Relaxed structures: Li2AgSb

In Li2AgSb, one Sb atom in 8 was replaced by Ge, Te or Bi. All runs used one cell of 32 atoms, in which the atoms and the lattice relaxed.

Ge substituting for Sb in Li2AgSb (Cmcm), 1 in 8, spin-polarized, relaxed in PBE (VASP):
{"group": "Fmm2", "cell": {"a": 11.074, "b": 16.192, "c": 14.486}, "sites": [["Ag", "8d", 0.1242, 0, 0.6297], ["Ag", "8d", 0.126, 0, 0.1269], ["Ag", "16e", 0.1249, 0.2493, 0.8752], ["Ge", "4a", 0, 0, 0.7839], ["Li", "8c", 0, 0.0909, 0.9478], ["Li", "8c", 0, 0.0911, 0.4591], ["Li", "8c", 0, 0.1554, 0.7085], ["Li", "8c", 0, 0.1606, 0.2091], ["Li", "16e", 0.2453, 0.0904, 0.7915], ["Li", "16e", 0.2487, 0.1594, 0.0432], ["Sb", "4a", 0, 0, 0.2883], ["Sb", "8b", 0.25, 0.25, 0.2137], ["Sb", "8c", 0, 0.2493, 0.0371], ["Sb", "8d", 0.2455, 0, 0.9622]]}

Te substituting for Sb in Li2AgSb (Cmcm), 1 in 8, spin-polarized, relaxed in PBE (VASP):
{"group": "Fmm2", "cell": {"a": 11.148, "b": 16.214, "c": 14.675}, "sites": [["Ag", "8d", 0.1241, 0, 0.6165], ["Ag", "8d", 0.1257, 0, 0.1275], ["Ag", "16e", 0.125, 0.2491, 0.8753], ["Li", "8c", 0, 0.0902, 0.4561], ["Li", "8c", 0, 0.0903, 0.9644], ["Li", "8c", 0, 0.1602, 0.206], ["Li", "8c", 0, 0.1626, 0.7075], ["Li", "16e", 0.2385, 0.0917, 0.2952], ["Li", "16e", 0.2489, 0.1611, 0.042], ["Sb", "4a", 0, 0, 0.2863], ["Sb", "8b", 0.25, 0.25, 0.2156], ["Sb", "8c", 0, 0.2488, 0.5348], ["Sb", "8d", 0.2419, 0, 0.9642], ["Te", "4a", 0, 0, 0.7784]]}

Bi substituting for Sb in Li2AgSb (Cmcm), 1 in 8, relaxed in PBE (VASP):
{"group": "Fmm2", "cell": {"a": 11.094, "b": 16.223, "c": 14.837}, "sites": [["Ag", "8d", 0.1248, 0, 0.6234], ["Ag", "8d", 0.1253, 0, 0.1248], ["Ag", "16e", 0.125, 0.248, 0.8744], ["Bi", "4a", 0, 0, 0.7888], ["Li", "8c", 0, 0.09, 0.4552], ["Li", "8c", 0, 0.0906, 0.9632], ["Li", "8c", 0, 0.1601, 0.2045], ["Li", "8c", 0, 0.1605, 0.7037], ["Li", "16e", 0.2459, 0.0907, 0.2939], ["Li", "16e", 0.2486, 0.1599, 0.5441], ["Sb", "4a", 0, 0, 0.2835], ["Sb", "8b", 0.25, 0.25, 0.2155], ["Sb", "8c", 0, 0.2494, 0.5335], ["Sb", "8d", 0.2493, 0, 0.9652]]}
